Computed properties of CaPtSb2 (P4/nmm)

This crystal was modelled from CaNiSb2 (P4/nmm) by replacing Ni by Pt.

PBEsol: plane-wave DFT (VASP), gave the structure
HSE06: hybrid DFT (VASP), at the PBEsol geometry
SevenNet-0: machine-learned potential, relaxed for itself
r2SCAN: meta-GGA DFT (VASP), relaxed for itself

Computing times, on virtual CPUs of a shared Intel Xeon server
Method | k-points | One run
PBEsol (VASP) | 9×9×4 | 1.8 min on 1 CPU
r2SCAN (VASP) | 9×9×4 | 3.5 min on 6 CPUs
rMS-RPBEl (VASP) | 9×9×4 | 5.7 min on 2 CPUs
HSE06 (VASP) | 8×8×4 | 24 min on 16 CPUs
SevenNet-0 | n/a | under 1 s on 1 CPU
One run is the wall time to compute the 8-atom cell from scratch, at fixed geometry with those k-points, plus any analysis of its bands, orbitals and charges, which differs between methods. HSE06 (VASP) takes its exact exchange from every second k-point along each axis.

A machine-learned potential finds that this structure, once disturbed, distorts and gains at least 11 meV per atom. HSE06 tends to make a metal's bands too wide and its moments too large, so a GGA is often nearer to measurement. The density of states is a broadened average over interpolated bands, and can be 20% or more from the value at the Fermi level itself.

The crystal is tetragonal, P4/nmm (No. 129, origin choice 1), with a = 4.449 Å, c = 9.526 Å. Its sites are Ca 2c (1/2, 0, 0.244); Pt 2a (0, 0, 0); Sb 2b (0, 0, 1/2), 2c (0, 1/2, 0.158).

Property | Method and value
Formation energy (eV/atom) | PBEsol gives −0.682, SevenNet-0 gives −0.685, r2SCAN gives −0.737
Volume per atom (Å³) | PBEsol gives 23.57, SevenNet-0 gives 24.92, r2SCAN gives 24.72
Density of states at E_F (states/eV per atom) | PBEsol gives 0.43, HSE06 gives 0.34, r2SCAN gives 0.40

It has no band gap in PBEsol, and the states at the Fermi level are mainly Pt d and Sb p. It has none in HSE06 either.

At 0 K, SevenNet-0 finds it unstable, with imaginary vibration at the zone centre (down to 68i cm⁻¹).